Relaxed structures: YOCl

In strained YOCl, one Cl atom in 8 was replaced by S or Se. All runs used one cell of 24 atoms, in which the atoms and the lattice normal to the strained plane relaxed.

YOCl (P4/nmm), under -1.5% of biaxial strain in the (001) plane, relaxed in PBEsol (VASP):
{"group": "P4/nmm", "origin": 2, "cell": {"a": 3.806, "c": 6.727}, "sites": [["Cl", "2c", 0.25, 0.25, 0.37], ["O", "2a", 0.25, 0.75, 0], ["Y", "2c", 0.25, 0.25, 0.8314]]}

S substituting for Cl in YOCl (P4/nmm), under -1.5% of biaxial strain in the (001) plane, 1 in 8, spin-polarized, relaxed in PBEsol (VASP):
{"group": "I4mm", "cell": {"a": 7.611, "c": 13.537}, "sites": [["Cl", "2a", 0, 0, 0.0604], ["Cl", "4b", 0, 0.5, 0.065], ["Cl", "8c", 0.2422, 0.2422, 0.4348], ["O", "8d", 0, 0.2492, 0.7528], ["O", "8d", 0, 0.2517, 0.247], ["S", "2a", 0, 0, 0.5819], ["Y", "2a", 0, 0, 0.3279], ["Y", "2a", 0, 0, 0.8361], ["Y", "4b", 0, 0.5, 0.3337], ["Y", "8c", 0.2478, 0.2478, 0.6645]]}

Se substituting for Cl in YOCl (P4/nmm), under -1.5% of biaxial strain in the (001) plane, 1 in 8, spin-polarized, relaxed in PBEsol (VASP):
{"group": "I4mm", "cell": {"a": 7.611, "c": 13.756}, "sites": [["Cl", "2a", 0, 0, 0.0648], ["Cl", "4b", 0, 0.5, 0.0668], ["Cl", "8c", 0.2472, 0.2472, 0.4324], ["O", "8d", 0, 0.2496, 0.7516], ["O", "8d", 0, 0.251, 0.249], ["Se", "2a", 0, 0, 0.5754], ["Y", "2a", 0, 0, 0.329], ["Y", "2a", 0, 0, 0.834], ["Y", "4b", 0, 0.5, 0.3328], ["Y", "8c", 0.2499, 0.2499, 0.6665]]}
